Computed properties of YCuSeTe (R-3m)

YCuSeTe was derived from LaAgSeTe (R-3m) by replacing Ag by Cu, then replacing La by Y.

How was it computed?
The geometry is from PBEsol (our DFT code, 420 eV cutoff) under symmetry constraints. Single-point runs followed with G0W0@r2SCAN (VASP). Values from the machine-learned potential MACE-MPA-0 follow a separate relaxation.

Computing times, on virtual CPUs of a shared AMD EPYC server
Method | k-points | One run
PBEsol (our DFT code) | 10×10×10 | 74 s on 2 CPUs
HSE06 (our DFT code) | 5×5×5 | 1.8 min on 4 CPUs
G0W0@r2SCAN (VASP) | 3×3×3 | not given
MACE-MPA-0 | n/a | under 1 s on 1 CPU
One run is the wall time to compute the 8-atom cell from scratch, at fixed geometry with those k-points, plus any analysis of its bands, orbitals and charges, which differs between methods.

An atom moved by 0.9 Å as the cell relaxed, so its bonds may not be those that it was built with. The cell's proportions changed by 25% as it relaxed. The G0W0@r2SCAN gap is rough, as its basis and k-mesh aren't fully converged. Spin-orbit coupling is left out of the properties listed below, though the crystal holds Te.

What does the calculation predict?
Property | Method and value
Band gap (eV) | PBEsol gives 1.02, G0W0@r2SCAN gives 1.82
Formation energy (eV/atom) | PBEsol gives −1.041, MACE-MPA-0 gives −1.096
Volume per atom (Å³) | PBEsol gives 26.52, MACE-MPA-0 gives 31.87
Highest TO phonon at Γ (cm⁻¹) | PBEsol gives 203, MACE-MPA-0 gives 211

In PBEsol the gap is indirect. GAM in the program VASP disagrees on the formation energy, giving −0.734 eV/atom.

What is known of its stability?
At 0 K, PBEsol finds no imaginary vibration at the zone centre, though MACE-MPA-0 finds a vibration that is very soft or unstable.

Where are the atoms?
The crystal is trigonal (R-3m). Its primitive cell in fractional coordinates:
a, b, c = 4.3, 4.3, 13.479 Å; α, β, γ = 99.18°, 90°, 60°
Se 0.2954 0.4093 0.1139
Se 0.7046 0.5907 0.8861
Cu 0.2282 0.5436 0.3154
Cu 0.7718 0.4564 0.6846
Te 0.1236 0.7529 0.6293
Te 0.8764 0.2471 0.3707
Y 0.4015 0.197 0.7955
Y 0.5985 0.803 0.2045